Relaxed structures: Mo4IrPt2Ag

Biaxial strain was applied to Mo4IrPt2Ag in the (001) plane. Positive strain is tensile. Indices refer to the conventional cell of the ordered crystal (Pmm2). The atoms and the rest of the lattice relaxed, so that the only stress is the imposed one.

Mo4IrPt2Ag (Pmm2), relaxed in PBE (VASP):
{"group": "Pmm2", "cell": {"a": 2.757, "b": 4.51, "c": 9.961}, "sites": [["Ag", "1c", 0.5, 0, 0.1707], ["Ir", "1d", 0.5, 0.5, 0.8319], ["Mo", "1a", 0, 0, 0.424], ["Mo", "1a", 0, 0, 0.9141], ["Mo", "1b", 0, 0.5, 0.0719], ["Mo", "1b", 0, 0.5, 0.5869], ["Pt", "1c", 0.5, 0, 0.6673], ["Pt", "1d", 0.5, 0.5, 0.3332]]}

Mo4IrPt2Ag (Pmm2), relaxed in r2SCAN+rVV10 (VASP):
{"group": "Pmm2", "cell": {"a": 2.737, "b": 4.481, "c": 9.898}, "sites": [["Ag", "1c", 0.5, 0, 0.1712], ["Ir", "1d", 0.5, 0.5, 0.8315], ["Mo", "1a", 0, 0, 0.4241], ["Mo", "1a", 0, 0, 0.9148], ["Mo", "1b", 0, 0.5, 0.0722], ["Mo", "1b", 0, 0.5, 0.5865], ["Pt", "1c", 0.5, 0, 0.6676], ["Pt", "1d", 0.5, 0.5, 0.3322]]}

Mo4IrPt2Ag (Pmm2), relaxed in LDA (SIESTA):
{"group": "Pmm2", "cell": {"a": 2.713, "b": 4.44, "c": 9.778}, "sites": [["Ag", "1c", 0.5, 0, 0.1702], ["Ir", "1d", 0.5, 0.5, 0.832], ["Mo", "1a", 0, 0, 0.4227], ["Mo", "1a", 0, 0, 0.9143], ["Mo", "1b", 0, 0.5, 0.0738], ["Mo", "1b", 0, 0.5, 0.587], ["Pt", "1c", 0.5, 0, 0.6673], ["Pt", "1d", 0.5, 0.5, 0.3327]]}

Mo4IrPt2Ag (Pmm2), -0.75% biaxial strain in the (001) plane, relaxed in r2SCAN (VASP):
{"group": "Pmm2", "cell": {"a": 2.722, "b": 4.456, "c": 9.982}, "sites": [["Ag", "1c", 0.5, 0, 0.1716], ["Ir", "1d", 0.5, 0.5, 0.8312], ["Mo", "1a", 0, 0, 0.4247], ["Mo", "1a", 0, 0, 0.9147], ["Mo", "1b", 0, 0.5, 0.0711], ["Mo", "1b", 0, 0.5, 0.5865], ["Pt", "1c", 0.5, 0, 0.6677], ["Pt", "1d", 0.5, 0.5, 0.3325]]}

Mo4IrPt2Ag (Pmm2), -0.75% biaxial strain in the (001) plane, relaxed in PBE (VASP):
{"group": "Pmm2", "cell": {"a": 2.736, "b": 4.476, "c": 10.017}, "sites": [["Ag", "1c", 0.5, 0, 0.1711], ["Ir", "1d", 0.5, 0.5, 0.8316], ["Mo", "1a", 0, 0, 0.4244], ["Mo", "1a", 0, 0, 0.9142], ["Mo", "1b", 0, 0.5, 0.0712], ["Mo", "1b", 0, 0.5, 0.5869], ["Pt", "1c", 0.5, 0, 0.6674], ["Pt", "1d", 0.5, 0.5, 0.3332]]}

Mo4IrPt2Ag (Pmm2), -0.75% biaxial strain in the (001) plane, relaxed in LDA (SIESTA):
{"group": "Pmm2", "cell": {"a": 2.693, "b": 4.407, "c": 9.834}, "sites": [["Ag", "1c", 0.5, 0, 0.1707], ["Ir", "1d", 0.5, 0.5, 0.8316], ["Mo", "1a", 0, 0, 0.423], ["Mo", "1a", 0, 0, 0.9145], ["Mo", "1b", 0, 0.5, 0.0732], ["Mo", "1b", 0, 0.5, 0.5869], ["Pt", "1c", 0.5, 0, 0.6675], ["Pt", "1d", 0.5, 0.5, 0.3326]]}

Mo4IrPt2Ag (Pmm2), +0.75% biaxial strain in the (001) plane, relaxed in r2SCAN (VASP):
{"group": "Pmm2", "cell": {"a": 2.763, "b": 4.523, "c": 9.869}, "sites": [["Ag", "1c", 0.5, 0, 0.1708], ["Ir", "1d", 0.5, 0.5, 0.8318], ["Mo", "1a", 0, 0, 0.4242], ["Mo", "1a", 0, 0, 0.9143], ["Mo", "1b", 0, 0.5, 0.0723], ["Mo", "1b", 0, 0.5, 0.5865], ["Pt", "1c", 0.5, 0, 0.6675], ["Pt", "1d", 0.5, 0.5, 0.3325]]}

Mo4IrPt2Ag (Pmm2), +0.75% biaxial strain in the (001) plane, relaxed in PBE (VASP):
{"group": "Pmm2", "cell": {"a": 2.778, "b": 4.544, "c": 9.907}, "sites": [["Ag", "1c", 0.5, 0, 0.1702], ["Ir", "1d", 0.5, 0.5, 0.8322], ["Mo", "1a", 0, 0, 0.4238], ["Mo", "1a", 0, 0, 0.9139], ["Mo", "1b", 0, 0.5, 0.0725], ["Mo", "1b", 0, 0.5, 0.587], ["Pt", "1c", 0.5, 0, 0.6672], ["Pt", "1d", 0.5, 0.5, 0.3332]]}

Mo4IrPt2Ag (Pmm2), +0.75% biaxial strain in the (001) plane, relaxed in LDA (SIESTA):
{"group": "Pmm2", "cell": {"a": 2.733, "b": 4.474, "c": 9.723}, "sites": [["Ag", "1c", 0.5, 0, 0.1698], ["Ir", "1d", 0.5, 0.5, 0.8323], ["Mo", "1a", 0, 0, 0.4223], ["Mo", "1a", 0, 0, 0.9141], ["Mo", "1b", 0, 0.5, 0.0745], ["Mo", "1b", 0, 0.5, 0.5871], ["Pt", "1c", 0.5, 0, 0.6671], ["Pt", "1d", 0.5, 0.5, 0.3329]]}

Mo4IrPt2Ag (Pmm2), +1.5% biaxial strain in the (001) plane, relaxed in r2SCAN (VASP):
{"group": "Pmm2", "cell": {"a": 2.784, "b": 4.557, "c": 9.816}, "sites": [["Ag", "1c", 0.5, 0, 0.1705], ["Ir", "1d", 0.5, 0.5, 0.8321], ["Mo", "1a", 0, 0, 0.424], ["Mo", "1a", 0, 0, 0.9142], ["Mo", "1b", 0, 0.5, 0.0729], ["Mo", "1b", 0, 0.5, 0.5865], ["Pt", "1c", 0.5, 0, 0.6674], ["Pt", "1d", 0.5, 0.5, 0.3325]]}

Mo4IrPt2Ag (Pmm2), +1.5% biaxial strain in the (001) plane, relaxed in PBE (VASP):
{"group": "Pmm2", "cell": {"a": 2.798, "b": 4.578, "c": 9.855}, "sites": [["Ag", "1c", 0.5, 0, 0.1699], ["Ir", "1d", 0.5, 0.5, 0.8325], ["Mo", "1a", 0, 0, 0.4235], ["Mo", "1a", 0, 0, 0.9136], ["Mo", "1b", 0, 0.5, 0.0731], ["Mo", "1b", 0, 0.5, 0.587], ["Pt", "1c", 0.5, 0, 0.667], ["Pt", "1d", 0.5, 0.5, 0.3333]]}

Mo4IrPt2Ag (Pmm2), +1.5% biaxial strain in the (001) plane, relaxed in r2SCAN+rVV10 (VASP):
{"group": "Pmm2", "cell": {"a": 2.778, "b": 4.548, "c": 9.791}, "sites": [["Ag", "1c", 0.5, 0, 0.1704], ["Ir", "1d", 0.5, 0.5, 0.8321], ["Mo", "1a", 0, 0, 0.4236], ["Mo", "1a", 0, 0, 0.9144], ["Mo", "1b", 0, 0.5, 0.0733], ["Mo", "1b", 0, 0.5, 0.5865], ["Pt", "1c", 0.5, 0, 0.6674], ["Pt", "1d", 0.5, 0.5, 0.3322]]}

Mo4IrPt2Ag (Pmm2), +1.5% biaxial strain in the (001) plane, relaxed in LDA (SIESTA):
{"group": "Pmm2", "cell": {"a": 2.754, "b": 4.507, "c": 9.671}, "sites": [["Ag", "1c", 0.5, 0, 0.1693], ["Ir", "1d", 0.5, 0.5, 0.8327], ["Mo", "1a", 0, 0, 0.4221], ["Mo", "1a", 0, 0, 0.9139], ["Mo", "1b", 0, 0.5, 0.075], ["Mo", "1b", 0, 0.5, 0.5872], ["Pt", "1c", 0.5, 0, 0.6669], ["Pt", "1d", 0.5, 0.5, 0.333]]}

Mo4IrPt2Ag (Pmm2), +1.5% biaxial strain in the (001) plane, other dimensions held, relaxed in r2SCAN (VASP):
{"group": "Pmm2", "cell": {"a": 2.784, "b": 4.557, "c": 9.924}, "sites": [["Ag", "1c", 0.5, 0, 0.1709], ["Ir", "1d", 0.5, 0.5, 0.8318], ["Mo", "1a", 0, 0, 0.4248], ["Mo", "1a", 0, 0, 0.9139], ["Mo", "1b", 0, 0.5, 0.0715], ["Mo", "1b", 0, 0.5, 0.5867], ["Pt", "1c", 0.5, 0, 0.6675], ["Pt", "1d", 0.5, 0.5, 0.333]]}

Mo4IrPt2Ag (Pmm2), +1.5% biaxial strain in the (001) plane, other dimensions held, relaxed in PBE (VASP):
{"group": "Pmm2", "cell": {"a": 2.798, "b": 4.578, "c": 9.961}, "sites": [["Ag", "1c", 0.5, 0, 0.1703], ["Ir", "1d", 0.5, 0.5, 0.8322], ["Mo", "1a", 0, 0, 0.4243], ["Mo", "1a", 0, 0, 0.9134], ["Mo", "1b", 0, 0.5, 0.0717], ["Mo", "1b", 0, 0.5, 0.5872], ["Pt", "1c", 0.5, 0, 0.6671], ["Pt", "1d", 0.5, 0.5, 0.3338]]}

Mo4IrPt2Ag (Pmm2), +1.5% biaxial strain in the (001) plane, other dimensions held, relaxed in LDA (SIESTA):
{"group": "Pmm2", "cell": {"a": 2.754, "b": 4.507, "c": 9.778}, "sites": [["Ag", "1c", 0.5, 0, 0.1698], ["Ir", "1d", 0.5, 0.5, 0.8323], ["Mo", "1a", 0, 0, 0.4228], ["Mo", "1a", 0, 0, 0.9136], ["Mo", "1b", 0, 0.5, 0.0738], ["Mo", "1b", 0, 0.5, 0.5875], ["Pt", "1c", 0.5, 0, 0.6669], ["Pt", "1d", 0.5, 0.5, 0.3332]]}
